Relaxed structures: TaNiSi

In TaNiSi, every Ta atom was replaced by Ti, Nb or Mo. Each began in the structure of TaNiSi, and the atoms and the lattice relaxed within its symmetry.

TaNiSi (F-43m), relaxed in revPBE (GPAW):
{"group": "F-43m", "cell": {"a": 5.694}, "sites": [["Ni", "4a", 0, 0, 0], ["Si", "4d", 0.25, 0.25, 0.75], ["Ta", "4c", 0.25, 0.25, 0.25]]}

TiNiSi (F-43m), relaxed in revPBE (GPAW):
{"group": "F-43m", "cell": {"a": 5.606}, "sites": [["Ni", "4a", 0, 0, 0], ["Si", "4d", 0.25, 0.25, 0.75], ["Ti", "4c", 0.25, 0.25, 0.25]]}

NbNiSi (F-43m), relaxed in revPBE (GPAW):
{"group": "F-43m", "cell": {"a": 5.692}, "sites": [["Nb", "4c", 0.25, 0.25, 0.25], ["Ni", "4a", 0, 0, 0], ["Si", "4d", 0.25, 0.25, 0.75]]}

NbNiSi (F-43m), relaxed in LAK (VASP):
{"group": "F-43m", "cell": {"a": 5.697}, "sites": [["Nb", "4c", 0.25, 0.25, 0.25], ["Ni", "4a", 0, 0, 0], ["Si", "4d", 0.25, 0.25, 0.75]]}

MoNiSi (F-43m), spin-polarized, relaxed in revPBE (GPAW):
{"group": "F-43m", "cell": {"a": 5.63}, "sites": [["Mo", "4c", 0.25, 0.25, 0.25], ["Ni", "4a", 0, 0, 0], ["Si", "4d", 0.25, 0.25, 0.75]]}

MoNiSi (F-43m), held on the lattice of TaNiSi, spin-polarized, relaxed in PBE (VASP):
{"group": "F-43m", "cell": {"a": 5.667}, "sites": [["Mo", "4c", 0.25, 0.25, 0.25], ["Ni", "4a", 0, 0, 0], ["Si", "4d", 0.25, 0.25, 0.75]]}

MoNiSi (F-43m), held on the lattice of TaNiSi, spin-polarized, relaxed in revPBE (GPAW):
{"group": "F-43m", "cell": {"a": 5.694}, "sites": [["Mo", "4c", 0.25, 0.25, 0.25], ["Ni", "4a", 0, 0, 0], ["Si", "4d", 0.25, 0.25, 0.75]]}
